Magnetic moments of Gd2V2Cr2P5 (Ibam)

The starting structure is that of Sc2Cr4Si5 (Ibam), with Sc replaced by Gd, Si replaced by P, and the Cr on one of its sites replaced by V.

Method
VASP relaxed the atoms and the lattice in PBE+U, with PBE PAW potentials (P, V_pv, Cr_pv, Gd), a 520 eV cutoff, Gaussian smearing of 0.1 eV, U = 6 eV on Gd f and 5×5×5 k-points along the computed cell's own vectors. The spins are collinear and spin–orbit coupling is left out, so no moment has an orbital part. An atom's moment is the part within a sphere round it, so the atoms' moments needn't add up to the cell's. In a test, such moments on V to Ni lay typically 0.2 to 0.4 μB from measured ordered moments. In a test, a search of spin orders like the one below ended with antiparallel spins for three in four known antiferromagnets, and with parallel ones for seven in eight ferromagnets.

Computing times, on virtual CPUs of a shared Intel Xeon server
Method | k-points | Work | Runs | Total CPU time
PBE+U (VASP) | 5×5×5 | 1 cell of 22 atoms, relaxed | 6 | 44 h
A total includes any relaxation, mostly from another method's geometry, and further runs for band edges, spin states, other properties or references, whose cells and meshes can differ.

A machine-learned potential finds that the relaxed structure, once disturbed, distorts and gains about 70 meV per atom or more. The PBE+U formation energy is against the pure elements, each relaxed by the same method, and has no fitted corrections. In a test on known compounds, such values lay typically 0.05 eV per atom from measured enthalpies, and over 0.18 in one case of ten. It doesn't show whether the crystal is stable against other compounds.

Structure
The crystal is orthorhombic (Ibam). Its 22-atom cell in POSCAR format:
Gd2V2Cr2P5
1.0
0 0 5.4179
7.6634 0 0
-3.8317 8.1401 2.709
P V Cr Gd
10 4 4 4
Direct
0.25 0 0
0.699 0.0265 0.602
0.301 0.9735 0.398
0.801 0.4246 0.398
0.75 0 0
0.4344 0.4978 0.1312
0.5656 0.5022 0.8688
0.0656 0.3666 0.8688
0.9344 0.6334 0.1312
0.199 0.5754 0.602
0.0521 0.694 0.8958
0.9479 0.306 0.1042
0.4479 0.7981 0.1042
0.5521 0.2019 0.8958
0.5716 0.6784 0.3569
0.0716 0.6784 0.3569
0.4284 0.3216 0.6431
0.9284 0.3216 0.6431
0.3536 0.2731 0.2928
0.8536 0.0197 0.2928
0.1464 0.9803 0.7072
0.6464 0.7269 0.7072

Spin moments in μB, in the same order of atoms:
PBE+U: −0.02 0.01 0.01 0.01 −0.02 0.03 0.03 0.03 0.03 0.01 0.08 0.08 0.08 0.08 −1.96 −1.96 −1.96 −1.96 6.91 6.91 6.91 6.91

Results
Property | Method and value
Net spin moment of the 22-atom cell | PBE+U gives 21.04 μB
Formation energy | PBE+U gives −0.675 eV/atom
Volume | PBE+U gives 15.36 Å³ per atom

In PBE+U the state given has antiparallel spins that don't cancel, and no gap or one of under 0.1 eV. Its spins started with sizes of 2.5 μB on V, 3 μB on Cr and 7 μB on Gd. The crystal was first relaxed from a start with the spin of Gd opposed to those of the 3d metals, and two other patterns of signs were then tried at that geometry. The first state is the one given. The nearest other had antiparallel spins that don't cancel, with a net moment of 35.15 μB for this cell, and lay 14 meV per atom of Cr or Gd above it. An order that wasn't tried may lie lower. The relaxation kept the symmetry of the atoms and their starting spins. Any distortions of under 0.02 Å were then averaged out.